Ti6CO2 (P-31m)

The starting structure is a calculated one, made by putting other elements into a structure from the Materials Project or the Crystallography Open Database and relaxing it with the learned potential PET-OMat.

Structure relaxed by r2SCAN in our DFT code. Relaxed separately: the hybrid HSE06 (our DFT code), PBEsol (our DFT code) and the machine-learned potential PET-MAD-S 1.6.

Computing times, on virtual CPUs of a shared AMD EPYC server
Method | k-points | One run
r2SCAN (our DFT code) | 7×7×7 | 30 s on 1 CPU
r2SCAN (VASP) | 7×7×7 | not given
PBEsol (our DFT code) | 7×7×7 | 18 s on 1 CPU
mBEEF (VASP) | 7×7×7 | not given
r2SCAN+rVV10 (our DFT code) | 7×7×7 | 19 s on 1 CPU
HSE06 (our DFT code) | 7×7×7 | 38 s on 6 CPUs
HISS (our DFT code) | 7×7×7 | 36 s on 6 CPUs
PET-MAD-S 1.6 | n/a | under 1 s on 1 CPU
PBEsol+DMFT (w2dynamics) | 10×10×10 | not given
One run is the wall time to compute the 9-atom cell from scratch, at fixed geometry with those k-points, plus any analysis of its bands, orbitals and charges, which differs between methods. DMFT's k-points and times are for primitive cells, which can have fewer atoms, and one run covers its bands and all the iterations of its loop.

The formation energy's elemental references include diamond-cubic C. HSE06 tends to make a metal's bands too wide and its moments too large, so a GGA is often nearer to measurement. The density of states is a broadened average over interpolated bands, and can be 20% or more from the value at the Fermi level itself.

Property | r2SCAN | HSE06 | PBEsol | PET-MAD-S 1.6
Formation energy (eV/atom) | −1.564 | −1.496 | −1.521 | n/a
Volume per atom (Å³) | 12.37 | 12.18 | 12.09 | 12.32
Bulk modulus (GPa) | 196 | 207 | 200 | 179
Density of states at E_F (states/eV per atom) | 0.75 | 0.52 | 0.83 | n/a
Shear modulus (GPa) | 81 | 63 | 85 | 86
Debye temperature from elasticity (K) | 584 | 516 | 595 | 598
Highest phonon at Γ (cm⁻¹) | n/a | 658 | 648 | 584

It has no band gap in r2SCAN, and the states at the Fermi level are mainly Ti d. It has none in HSE06 or HISS either. Dynamical mean-field theory (PBEsol+DMFT in w2dynamics; U = 4.6 eV and J = 0.57 eV on Ti d; a static U of 8 eV on O p) describes the paramagnet at 600 K. Such results depend on U and J, and some true Mott insulators stay metals. The paramagnet is a Fermi liquid. It has a mass enhancement of 1.2 and no large unscreened d moment.

At 0 K, PBEsol finds no imaginary vibration at the zone centre.

The crystal is trigonal (P-31m). Its primitive cell in extended XYZ format, in Å:
9
Lattice="5.1834 0 0 -2.5917 4.4889 0 0 0 4.7841" pbc="T T T"
C 0 0 0
O 0 2.993 2.392
O 2.592 1.496 2.392
Ti 1.73 0 1.176
Ti 3.453 0 3.608
Ti -0.865 1.498 1.176
Ti -1.727 2.991 3.608
Ti 1.727 2.991 1.176
Ti 0.865 1.498 3.608